Relaxed structures: Rb2MgHgF6

In Rb2MgHgF6, every Mg atom was replaced by Ca or Zn. Each began in the structure of Rb2MgHgF6, and the atoms and the lattice relaxed within its symmetry.

Rb2MgHgF6 (Fm-3m), relaxed in LDA (VASP):
{"group": "Fm-3m", "cell": {"a": 8.412}, "sites": [["F", "24e", 0, 0, 0.2318], ["Hg", "4b", 0, 0, 0.5], ["Mg", "4a", 0, 0, 0], ["Rb", "8c", 0.25, 0.25, 0.25]]}

Rb2MgHgF6 (Fm-3m), relaxed in rMS-RPBEl (VASP):
{"group": "Fm-3m", "cell": {"a": 8.804}, "sites": [["F", "24e", 0, 0, 0.2326], ["Hg", "4b", 0, 0, 0.5], ["Mg", "4a", 0, 0, 0], ["Rb", "8c", 0.25, 0.25, 0.25]]}

Rb2MgHgF6 (Fm-3m), relaxed in HSE12 (VASP):
{"group": "Fm-3m", "cell": {"a": 8.592}, "sites": [["F", "24e", 0, 0, 0.2325], ["Hg", "4b", 0, 0, 0.5], ["Mg", "4a", 0, 0, 0], ["Rb", "8c", 0.25, 0.25, 0.25]]}

Rb2MgHgF6 (Fm-3m), relaxed in HSE06 (VASP):
{"group": "Fm-3m", "cell": {"a": 8.619}, "sites": [["F", "24e", 0, 0, 0.2324], ["Hg", "4b", 0, 0, 0.5], ["Mg", "4a", 0, 0, 0], ["Rb", "8c", 0.25, 0.25, 0.25]]}

Rb2CaHgF6 (Fm-3m), unstable to distortion according to a learned potential, relaxed in r2SCAN (VASP):
{"group": "Fm-3m", "cell": {"a": 9.011}, "sites": [["Ca", "4a", 0, 0, 0], ["F", "24e", 0, 0, 0.246], ["Hg", "4b", 0, 0, 0.5], ["Rb", "8c", 0.25, 0.25, 0.25]]}

Rb2CaHgF6 (Fm-3m), unstable to distortion according to a learned potential, relaxed in rMS-RPBEl (VASP):
{"group": "Fm-3m", "cell": {"a": 9.262}, "sites": [["Ca", "4a", 0, 0, 0], ["F", "24e", 0, 0, 0.2467], ["Hg", "4b", 0, 0, 0.5], ["Rb", "8c", 0.25, 0.25, 0.25]]}

Rb2CaHgF6 (Fm-3m), unstable to distortion according to a learned potential, relaxed in HSE12 (VASP):
{"group": "Fm-3m", "cell": {"a": 9.04}, "sites": [["Ca", "4a", 0, 0, 0], ["F", "24e", 0, 0, 0.2467], ["Hg", "4b", 0, 0, 0.5], ["Rb", "8c", 0.25, 0.25, 0.25]]}

Rb2CaHgF6 (Fm-3m), unstable to distortion according to a learned potential, relaxed in HSE06 (VASP):
{"group": "Fm-3m", "cell": {"a": 9.06}, "sites": [["Ca", "4a", 0, 0, 0], ["F", "24e", 0, 0, 0.2465], ["Hg", "4b", 0, 0, 0.5], ["Rb", "8c", 0.25, 0.25, 0.25]]}

Rb2CaHgF6 (Fm-3m), unstable to distortion according to a learned potential, relaxed in LDA (SIESTA):
{"group": "Fm-3m", "cell": {"a": 8.786}, "sites": [["Ca", "4a", 0, 0, 0], ["F", "24e", 0, 0, 0.2451], ["Hg", "4b", 0, 0, 0.5], ["Rb", "8c", 0.25, 0.25, 0.25]]}

Rb2ZnHgF6 (Fm-3m), relaxed in PBEsol (Quantum ESPRESSO):
{"group": "Fm-3m", "cell": {"a": 8.625}, "sites": [["F", "24e", 0, 0, 0.2346], ["Hg", "4b", 0, 0, 0.5], ["Rb", "8c", 0.25, 0.25, 0.25], ["Zn", "4a", 0, 0, 0]]}

Rb2ZnHgF6 (Fm-3m), relaxed in LDA (VASP):
{"group": "Fm-3m", "cell": {"a": 8.482}, "sites": [["F", "24e", 0, 0, 0.2342], ["Hg", "4b", 0, 0, 0.5], ["Rb", "8c", 0.25, 0.25, 0.25], ["Zn", "4a", 0, 0, 0]]}

Rb2ZnHgF6 (Fm-3m), relaxed in rMS-RPBEl (VASP):
{"group": "Fm-3m", "cell": {"a": 8.866}, "sites": [["F", "24e", 0, 0, 0.2347], ["Hg", "4b", 0, 0, 0.5], ["Rb", "8c", 0.25, 0.25, 0.25], ["Zn", "4a", 0, 0, 0]]}

Rb2ZnHgF6 (Fm-3m), relaxed in HSE12 (VASP):
{"group": "Fm-3m", "cell": {"a": 8.675}, "sites": [["F", "24e", 0, 0, 0.2356], ["Hg", "4b", 0, 0, 0.5], ["Rb", "8c", 0.25, 0.25, 0.25], ["Zn", "4a", 0, 0, 0]]}

Rb2ZnHgF6 (Fm-3m), relaxed in HSE06 (VASP):
{"group": "Fm-3m", "cell": {"a": 8.703}, "sites": [["F", "24e", 0, 0, 0.2355], ["Hg", "4b", 0, 0, 0.5], ["Rb", "8c", 0.25, 0.25, 0.25], ["Zn", "4a", 0, 0, 0]]}
